Crystal record: InSbS (P21/m)

InSbS was modelled from InAsS (P21/m) by replacing As by Sb.

We optimised the atoms and lattice with plane-wave r2SCAN in our DFT code, keeping the symmetry. We then ran the hybrid HSE06 (VASP) on the result.

Computing times, on virtual CPUs of a shared AMD EPYC server
Method | k-points | One run
r2SCAN (our DFT code) | 9×10×5 | 96 s on 1 CPU
r2SCAN (GPAW) | 9×10×5 | not given
r2SCAN+rVV10 (our DFT code) | 9×10×5 | 1.8 min on 2 CPUs
HISS (our DFT code) | 5×5×3 | 47 s on 2 CPUs
HSE06 (VASP) | 5×5×3 | not given
One run is the wall time to compute the 6-atom cell from scratch, at fixed geometry with those k-points, plus any analysis of its bands, orbitals and charges, which differs between methods.

An atom moved by 1.3 Å as the cell relaxed, so its bonds may not be those that it was built with. The cell's proportions changed by 42% as it relaxed. Spin-orbit coupling is left out of the properties listed below, though the crystal holds Sb. The formation energy's elemental references include the S8 molecule. For the thermal conductivity, force constants were fitted to randomly displaced supercells, with k-meshes of their own, for the phonons' Boltzmann equation with three-phonon, four-phonon and isotope scattering. The crystal is perfect, ordered and at its 0 K volume, and conduction and scattering by electrons are left out. With r2SCAN or PBEsol, half of about 90 measured crystals came within a fifth and nine in ten within a factor of 2, not counting the softest and most anharmonic, for which no value is given.

data_InSbS
_symmetry_space_group_name_H-M 'P21/m'
_symmetry_Int_Tables_number 11
_cell_length_a 4.87
_cell_length_b 4.073
_cell_length_c 8.964
_cell_angle_alpha 90
_cell_angle_beta 104.99
_cell_angle_gamma 90
loop_
_atom_site_label
_atom_site_fract_x
_atom_site_fract_y
_atom_site_fract_z
S1 0.2979 0.25 0.1138
Sb1 0.1957 0.25 0.571
In1 0.0162 0.75 0.1659

Property | Method and value
Band gap (eV) | r2SCAN gives 1.18, HSE06 gives 1.39
Formation energy (eV/atom) | r2SCAN gives −0.488
Volume per atom (Å³) | r2SCAN gives 28.63
Mean lattice thermal conductivity at 300 K (W/(m K)) | r2SCAN gives 5.14

In r2SCAN the gap is indirect; the valence edge is mainly Sb p and S p. VdW-DF2 in the program VASP disagrees on the volume per atom, giving 32.09 Å³. PBEsol in our DFT code disagrees on the mean lattice thermal conductivity at 300 K, giving 3.19 W/(m K).

At 0 K, r2SCAN finds no imaginary vibration at the zone centre.